Relaxed structures from a DFT study of interstitial Cu in HfS2 (P-3m1)

They can include metastable forms and reference structures, such as a clean host or a free molecule. Learned potentials proposed many of the starting structures, and made any amorphous part.

A periodic cell (CuHf18S36, charge +1), relaxed in r2SCAN+rVV10:
55
Lattice="10.8913 0 0 5.4457 9.4321 0 0 0 11.7602" pbc="T T T"
Hf 10.891 6.289 0.002
Hf 14.519 6.291 0.002
Hf 12.707 9.43 0.002
S 3.649 2.11 1.445
S 7.261 2.107 1.416
S 10.857 2.127 1.45
S 5.455 5.237 1.416
S 9.067 5.236 1.417
S 12.706 5.234 1.433
S 10.886 8.387 1.433
S 14.529 8.389 1.438
S 7.267 8.347 1.452
Cu 1.788 1.052 2.241
S 9.091 1.043 4.449
S 7.263 4.189 4.448
S 12.71 7.336 4.43
S 1.819 1.047 4.49
S 5.437 1.045 4.451
S 3.624 4.181 4.452
S 10.905 4.182 4.451
S 5.45 7.348 4.451
S 9.078 7.348 4.453
Hf 7.263 0.001 5.859
Hf 5.452 3.145 5.888
Hf 9.078 3.144 5.883
Hf 12.71 3.184 5.936
Hf 3.634 6.285 5.859
Hf 7.264 6.283 5.885
Hf 10.895 6.286 5.859
Hf 9.115 9.413 5.932
Hf 16.298 9.409 5.934
S 3.633 2.094 7.331
S 7.264 2.087 7.311
S 10.895 2.094 7.329
S 5.442 5.242 7.312
S 9.084 5.241 7.309
S 12.711 5.264 7.325
S 7.264 8.385 7.326
S 10.916 8.37 7.323
S 14.503 8.369 7.325
S 1.814 1.046 10.338
S 5.45 1.048 10.315
S 9.075 1.046 10.314
S 3.633 4.198 10.315
S 7.258 4.195 10.293
S 10.888 4.199 10.309
S 5.444 7.34 10.317
S 9.079 7.335 10.311
S 12.707 7.338 10.332
Hf 5.461 3.154 11.735
Hf 9.057 3.154 11.725
Hf 12.703 3.173 11.721
Hf 7.261 6.272 11.727
Hf 9.099 9.42 11.726
Hf 16.313 9.423 11.734

A periodic cell (CuHf36S72, charge +1), relaxed in r2SCAN+rVV10:
109
Lattice="10.8913 -6.2881 -5.8801 0 12.5762 -5.8801 10.8913 6.2881 5.8801" pbc="T T T"
Cu 12.682 7.341 -9.508
S 10.892 -2.091 -7.33
S 9.072 1.05 -7.32
S 12.706 1.055 -7.311
S 7.258 4.193 -7.314
S 10.892 4.207 -7.292
S 14.519 4.206 -7.293
S 5.444 7.335 -7.319
S 9.088 7.332 -7.292
S 12.705 7.337 -7.258
S 16.324 7.331 -7.293
S 3.632 10.481 -7.327
S 7.265 10.479 -7.31
S 10.901 10.473 -7.293
S 14.509 10.474 -7.292
S 18.146 10.478 -7.31
Hf 7.253 0.012 -5.876
Hf 10.885 0.011 -5.882
Hf 14.525 0.01 -5.88
Hf 9.067 3.134 -5.885
Hf 12.705 3.142 -5.866
Hf 3.634 6.279 -5.875
Hf 7.247 6.288 -5.885
Hf 5.45 9.424 -5.881
Hf 9.072 9.435 -5.865
Hf 16.339 9.435 -5.866
Hf 10.851 6.266 -5.813
Hf 14.561 6.266 -5.815
Hf 12.705 9.479 -5.814
S 9.072 -1.056 -4.46
S 12.704 -1.06 -4.456
S 3.62 8.389 -4.458
S 5.432 11.535 -4.455
S 19.978 11.537 -4.457
S 10.853 -4.17 -4.443
S 7.256 2.098 -4.444
S 10.884 2.092 -4.442
S 14.526 2.093 -4.441
S 5.443 5.239 -4.444
S 9.049 5.226 -4.427
S 12.706 5.242 -4.424
S 16.362 5.226 -4.427
S 7.252 8.383 -4.441
S 10.892 8.385 -4.423
S 14.519 8.384 -4.424
S 18.158 8.382 -4.441
S 1.813 11.496 -4.44
S 9.074 11.537 -4.441
S 16.337 11.536 -4.441
S 12.706 11.559 -4.425
S 19.962 1.045 -1.45
S 1.813 1.049 -1.433
S 5.446 1.047 -1.446
S 9.076 1.051 -1.437
S 12.705 1.051 -1.434
S 16.333 1.051 -1.438
S 3.628 4.196 -1.447
S 7.265 4.196 -1.443
S 10.889 4.193 -1.434
S 14.521 4.194 -1.434
S 18.141 4.198 -1.446
S 5.447 7.337 -1.437
S 9.075 7.335 -1.435
S 12.705 7.337 -1.433
S 16.335 7.336 -1.435
S 7.262 10.48 -1.434
S 10.892 10.482 -1.435
S 14.519 10.482 -1.435
S 9.076 13.623 -1.438
S 12.705 13.617 -1.444
S 10.886 16.769 -1.448
Hf 3.649 -0.01 -0.038
Hf 7.269 0 0
Hf 10.885 0.013 -0.004
Hf 14.525 0.014 -0.004
Hf 18.139 0.001 -0.001
Hf 9.086 3.146 0.006
Hf 16.323 3.146 0.006
Hf 1.813 3.168 -0.039
Hf 5.475 3.163 -0.038
Hf 12.705 3.151 -0.002
Hf 19.932 3.164 -0.046
Hf 7.266 6.298 0.006
Hf 10.892 6.29 0.002
Hf 14.518 6.291 0.002
Hf 5.452 9.422 -0.005
Hf 9.081 9.43 -0.003
Hf 12.705 9.43 0.002
Hf 16.331 9.43 -0.003
Hf 7.274 12.575 -0.004
Hf 10.886 12.567 0.006
Hf 9.069 15.712 -0.001
Hf 12.705 15.685 -0.04
S 3.654 2.112 1.442
S 7.252 2.103 1.424
S 10.892 2.099 1.437
S 14.519 2.1 1.438
S 18.158 2.104 1.421
S 5.445 5.232 1.424
S 9.074 5.241 1.435
S 12.705 5.241 1.436
S 16.337 5.241 1.434
S 7.263 8.385 1.436
S 10.89 8.385 1.436
S 14.52 8.386 1.436
S 9.077 11.526 1.437
S 12.706 11.53 1.434
S 10.899 14.677 1.423
Hf 10.868 6.278 5.84

A periodic cell (CuHf18S36, charge +1), relaxed in r2SCAN+rVV10:
55
Lattice="10.8913 0 0 5.4457 9.4321 0 0 0 11.7602" pbc="T T T"
Hf 3.651 0.01 0.029
Hf 7.251 0.01 0.03
Hf 5.45 3.142 0.044
Hf 1.836 3.157 0.028
Hf 9.066 3.155 0.027
Hf 3.635 6.274 0.027
Hf 7.268 6.275 0.027
Hf 10.894 6.287 0.026
S 3.626 2.092 1.47
S 7.274 2.095 1.47
S 10.896 2.051 1.453
S 5.452 5.249 1.467
S 9.081 5.241 1.464
S 12.711 5.242 1.463
S 7.227 8.407 1.453
S 10.897 8.384 1.463
S 14.57 8.411 1.457
Cu 10.861 0.017 2.945
S 1.773 1.025 4.417
S 9.118 1.028 4.419
S 5.446 1.052 4.409
S 3.628 4.194 4.412
S 7.263 4.194 4.408
S 10.892 4.187 4.402
S 9.068 7.34 4.402
S 12.715 7.341 4.405
S 5.447 7.383 4.42
Hf 5.448 3.149 5.847
Hf 9.078 3.166 5.846
Hf 12.704 3.161 5.846
Hf 7.275 6.28 5.843
Hf 10.89 6.29 5.829
Hf 14.51 6.281 5.848
Hf 9.088 9.427 5.84
Hf 12.687 9.424 5.845
Hf 0 -0.001 5.991
S 3.622 2.092 7.265
S 7.271 2.093 7.267
S 10.89 2.128 7.313
S 9.082 5.247 7.28
S 12.7 5.245 7.278
S 5.447 5.251 7.272
S 7.292 8.367 7.31
S 10.889 8.377 7.278
S 14.491 8.37 7.31
S 1.851 1.067 10.324
S 9.052 1.067 10.323
S 5.451 7.303 10.322
S 5.451 1.056 10.354
S 3.643 4.191 10.355
S 7.258 4.19 10.356
S 10.897 4.183 10.363
S 9.075 7.344 10.363
S 12.719 7.345 10.367
Hf 0.007 0.003 11.644

A periodic cell (CuHf18S36, charge +1), relaxed in HSE06:
55
Lattice="10.8913 0 0 5.4457 9.4321 0 0 0 11.7602" pbc="T T T"
Hf 10.889 6.288 0.001
Hf 14.515 6.293 0.002
Hf 12.707 9.429 0.001
S 3.658 2.115 1.426
S 7.262 2.111 1.407
S 10.857 2.127 1.433
S 5.457 5.236 1.407
S 9.061 5.232 1.408
S 12.703 5.234 1.428
S 7.267 8.342 1.434
S 10.885 8.387 1.427
S 14.529 8.391 1.434
Cu 1.797 1.05 2.261
S 12.711 7.336 4.431
S 1.819 1.047 4.515
S 5.433 1.044 4.459
S 9.095 1.04 4.456
S 3.619 4.178 4.46
S 7.264 4.188 4.453
S 10.91 4.18 4.46
S 5.449 7.355 4.46
S 9.077 7.352 4.462
Hf 7.263 -0.001 5.861
Hf 5.451 3.145 5.891
Hf 9.079 3.143 5.886
Hf 3.632 6.286 5.861
Hf 7.262 6.283 5.887
Hf 10.898 6.287 5.861
Hf 9.118 9.412 5.947
Hf 16.296 9.409 5.949
Hf 12.71 3.185 5.95
S 3.634 2.096 7.338
S 7.264 2.085 7.31
S 10.894 2.095 7.336
S 5.439 5.244 7.311
S 9.086 5.242 7.308
S 12.71 5.27 7.331
S 7.263 8.384 7.331
S 10.922 8.367 7.329
S 14.497 8.367 7.33
S 1.812 1.048 10.338
S 5.453 1.047 10.311
S 9.072 1.046 10.309
S 3.632 4.202 10.311
S 7.262 4.195 10.284
S 10.887 4.2 10.304
S 5.44 7.338 10.312
S 9.08 7.333 10.306
S 12.703 7.338 10.331
Hf 5.466 3.156 11.723
Hf 9.059 3.154 11.717
Hf 12.704 3.175 11.715
Hf 7.26 6.271 11.718
Hf 9.101 9.418 11.717
Hf 16.31 9.42 11.726

A periodic cell (CuHf18S36, net moment 1 μB), relaxed in HSE06:
55
Lattice="10.8913 0 0 5.4457 9.4321 0 0 0 11.7602" pbc="T T T"
S 7.256 2.107 1.405
S 10.853 2.121 1.45
S 5.454 5.23 1.408
S 9.065 5.231 1.41
S 12.707 5.222 1.434
S 7.27 8.335 1.449
S 10.875 8.39 1.431
S 14.535 8.39 1.427
S 3.673 2.118 1.452
Cu 1.807 1.047 2.258
S 7.262 4.19 4.447
S 12.708 7.333 4.445
S 1.815 1.045 4.526
S 5.429 1.042 4.461
S 9.096 1.04 4.46
S 3.62 4.176 4.459
S 10.906 4.179 4.458
S 5.452 7.349 4.457
S 9.074 7.35 4.458
Hf 7.261 0.005 5.866
Hf 5.452 3.147 5.887
Hf 9.075 3.147 5.886
Hf 12.708 3.182 5.944
Hf 3.637 6.281 5.865
Hf 7.264 6.282 5.886
Hf 10.888 6.283 5.867
Hf 9.112 9.409 5.944
Hf 16.302 9.407 5.946
S 3.639 2.094 7.334
S 7.262 2.091 7.312
S 10.886 2.093 7.332
S 5.445 5.24 7.312
S 9.079 5.237 7.312
S 12.708 5.266 7.33
S 7.262 8.372 7.334
S 10.918 8.364 7.33
S 14.495 8.364 7.328
S 9.083 1.046 10.304
S 1.81 1.059 10.306
S 5.449 1.054 10.309
S 3.625 4.21 10.308
S 7.267 4.207 10.278
S 10.893 4.205 10.297
S 9.076 7.347 10.301
S 12.709 7.346 10.33
S 5.441 7.353 10.305
Hf 5.459 3.156 11.716
Hf 9.063 3.151 11.719
Hf 12.706 3.159 11.719
Hf 7.259 6.273 11.72
Hf 9.087 9.431 11.719
Hf 16.329 9.429 11.732
Hf 7.26 0.002 11.757
Hf 10.891 6.287 11.754
Hf 14.519 6.288 11.758

A periodic cell (CuHf18S36, charge +1), relaxed in DD-RSH-CAM:
55
Lattice="10.8913 0 0 5.4457 9.4321 0 0 0 11.7602" pbc="T T T"
S 3.661 2.118 1.405
S 7.26 2.115 1.4
S 10.853 2.128 1.408
S 5.462 5.233 1.401
S 9.059 5.233 1.399
S 12.705 5.224 1.423
S 7.266 8.34 1.411
S 10.874 8.394 1.424
S 14.537 8.394 1.424
Cu 1.798 1.048 2.317
S 7.262 4.191 4.446
S 12.709 7.335 4.434
S 5.419 1.039 4.466
S 9.107 1.039 4.466
S 3.612 4.17 4.466
S 10.918 4.171 4.465
S 5.455 7.363 4.465
S 9.075 7.364 4.465
S 1.819 1.046 4.575
Hf 7.263 0.006 5.866
Hf 5.454 3.147 5.894
Hf 9.075 3.149 5.89
Hf 3.638 6.282 5.865
Hf 7.266 6.282 5.89
Hf 10.889 6.283 5.865
Hf 12.71 3.186 5.986
Hf 9.118 9.409 5.985
Hf 16.297 9.405 5.986
S 7.266 2.09 7.322
S 5.446 5.243 7.322
S 9.082 5.242 7.323
S 12.709 5.285 7.349
S 10.933 8.358 7.348
S 14.485 8.359 7.349
S 3.65 2.103 7.37
S 10.878 2.102 7.366
S 7.263 8.366 7.366
S 1.813 1.048 10.303
S 5.456 1.045 10.286
S 9.065 1.041 10.287
S 3.63 4.206 10.285
S 7.258 4.195 10.258
S 10.888 4.208 10.285
S 5.433 7.335 10.288
S 9.086 7.331 10.286
S 12.708 7.337 10.321
Hf 5.463 3.156 11.704
Hf 9.056 3.154 11.699
Hf 12.707 3.173 11.687
Hf 7.259 6.272 11.7
Hf 9.1 9.421 11.69
Hf 16.312 9.42 11.695
Hf 10.892 6.291 11.756
Hf 14.518 6.289 11.756
Hf 12.703 9.429 11.755

A periodic cell (CuHf18S36, net moment 1 μB), relaxed in DD-RSH-CAM:
55
Lattice="10.8913 0 0 5.4457 9.4321 0 0 0 11.7602" pbc="T T T"
S 3.674 2.116 1.425
S 7.256 2.108 1.398
S 10.85 2.122 1.425
S 5.456 5.229 1.4
S 9.063 5.229 1.404
S 12.704 5.225 1.431
S 7.27 8.332 1.425
S 10.879 8.386 1.431
S 14.533 8.389 1.428
Cu 1.807 1.046 2.291
S 7.263 4.189 4.449
S 12.708 7.335 4.436
S 5.421 1.036 4.465
S 9.103 1.034 4.466
S 3.611 4.172 4.465
S 10.916 4.175 4.464
S 5.451 7.36 4.465
S 9.076 7.361 4.464
S 1.815 1.044 4.562
Hf 7.26 0.002 5.869
Hf 5.45 3.144 5.89
Hf 9.077 3.144 5.888
Hf 3.633 6.283 5.867
Hf 7.265 6.284 5.889
Hf 10.892 6.285 5.869
Hf 12.709 3.182 5.976
Hf 9.114 9.41 5.976
Hf 16.299 9.407 5.978
S 7.263 2.088 7.319
S 5.442 5.24 7.317
S 9.082 5.237 7.316
S 12.708 5.276 7.35
S 10.927 8.358 7.35
S 14.486 8.359 7.348
S 3.648 2.1 7.363
S 10.878 2.097 7.358
S 7.261 8.363 7.358
S 9.073 1.048 10.286
S 1.814 1.059 10.308
S 5.455 1.052 10.287
S 3.628 4.219 10.287
S 7.266 4.207 10.257
S 10.891 4.215 10.28
S 5.438 7.346 10.288
S 9.081 7.343 10.283
S 12.706 7.346 10.317
Hf 5.46 3.157 11.7
Hf 9.061 3.153 11.704
Hf 12.706 3.172 11.7
Hf 7.26 6.271 11.704
Hf 10.892 6.289 11.749
Hf 9.101 9.423 11.702
Hf 16.317 9.422 11.711
Hf 7.259 -0.001 11.753
Hf 14.516 6.291 11.753
